Crystal record: HgCd2STe2 (P3m1)

This crystal was built from HgZn2STe2 (P3m1; itself made from ZnTe by substitution) by replacing Zn by Cd.

Structure relaxed by PBE in the program VASP. Also run on that structure: the hybrid HSE06 (VASP). Relaxed separately: the machine-learned potential PET-OMat-S and r2SCAN (GPAW).

Computing times, on virtual CPUs of a shared server
Method | k-points | One run
PBE (VASP) | 7×7×3 | not given
r2SCAN (GPAW) | 7×7×3 | 4.2 min on 2 CPUs
HSE06 (VASP) | 4×4×2 | not given
PET-OMat-S | n/a | under 1 s on 1 CPU
One run is the wall time to compute the 6-atom cell from scratch, at fixed geometry with those k-points, plus any analysis of its bands, orbitals and charges, which differs between methods.

Spin-orbit coupling is left out of the properties listed below, though the crystal holds Hg and Te. The formation energy's elemental references include the S8 molecule.

The crystal is trigonal, P3m1 (No. 156), with a = 4.532 Å, c = 11.097 Å. Its sites are S 1a (0, 0, 0.7527); Cd 1b (1/3, 2/3, 0.8121), 1a (0, 0, 0.5212); Te 1c (2/3, 1/3, 0.4249), 1b (1/3, 2/3, 0.0706); Hg 1c (2/3, 1/3, 0.1684). Hg has 4 Te at 2.83 to 2.85 Å.

At 0 K, PBE finds no imaginary vibration at the zone centre.

Property | Method and value
Band gap (eV) | PBE gives 0.00, HSE06 gives 0.36
Formation energy (eV/atom) | PBE gives −0.373, PET-OMat-S gives −0.377
Volume per atom (Å³) | PBE gives 32.89, PET-OMat-S gives 32.97, r2SCAN gives 31.80
Bulk modulus (GPa) | PBE gives 39, PET-OMat-S gives 38, r2SCAN gives 45
Shear modulus (GPa) | PBE gives 14, PET-OMat-S gives 14, r2SCAN gives 14
Debye temperature from elasticity (K) | PBE gives 157, PET-OMat-S gives 160, r2SCAN gives 161
Highest TO phonon at Γ (cm⁻¹) | PBE gives 244, PET-OMat-S gives 243, r2SCAN gives 259

It has no band gap in PBE. The force field Stillinger-Weber disagrees on the highest TO phonon at Γ, giving 340 cm⁻¹.